Relaxed structures: YSc2AlN4

In YSc2AlN4, every Al atom was replaced by Ga or In. Each began in the structure of YSc2AlN4, and the atoms and the lattice relaxed within its symmetry.

YSc2AlN4 (R3m), relaxed in PBEsol (Quantum ESPRESSO):
{"group": "R3m", "cell": {"a": 3.174, "c": 30.843}, "sites": [["Al", "3a", 0, 0, 0.7525], ["N", "3a", 0, 0, 0.1225], ["N", "3a", 0, 0, 0.3834], ["N", "3a", 0, 0, 0.6224], ["N", "3a", 0, 0, 0.8723], ["Sc", "3a", 0, 0, 0.2471], ["Sc", "3a", 0, 0, 0.4969], ["Y", "3a", 0, 0, 0.0029]]}

YSc2AlN4 (R3m), relaxed in TM (VASP):
{"group": "R3m", "cell": {"a": 3.193, "c": 31.021}, "sites": [["Al", "3a", 0, 0, 0.2476], ["N", "3a", 0, 0, 0.1278], ["N", "3a", 0, 0, 0.3772], ["N", "3a", 0, 0, 0.6163], ["N", "3a", 0, 0, 0.8782], ["Sc", "3a", 0, 0, 0.5034], ["Sc", "3a", 0, 0, 0.7527], ["Y", "3a", 0, 0, 0.9967]]}

YSc2GaN4 (R3m), relaxed in PBEsol (Quantum ESPRESSO):
{"group": "R3m", "cell": {"a": 3.212, "c": 30.813}, "sites": [["Ga", "3a", 0, 0, 0.2478], ["N", "3a", 0, 0, 0.1273], ["N", "3a", 0, 0, 0.3775], ["N", "3a", 0, 0, 0.6181], ["N", "3a", 0, 0, 0.8758], ["Sc", "3a", 0, 0, 0.5028], ["Sc", "3a", 0, 0, 0.753], ["Y", "3a", 0, 0, 0.9976]]}

YSc2InN4 (R3m), relaxed in TM (VASP):
{"group": "R3m", "cell": {"a": 3.3, "c": 31.86}, "sites": [["In", "3a", 0, 0, 0.7521], ["N", "3a", 0, 0, 0.1286], ["N", "3a", 0, 0, 0.3768], ["N", "3a", 0, 0, 0.6214], ["N", "3a", 0, 0, 0.8742], ["Sc", "3a", 0, 0, 0.2473], ["Sc", "3a", 0, 0, 0.5], ["Y", "3a", 0, 0, 0.9996]]}
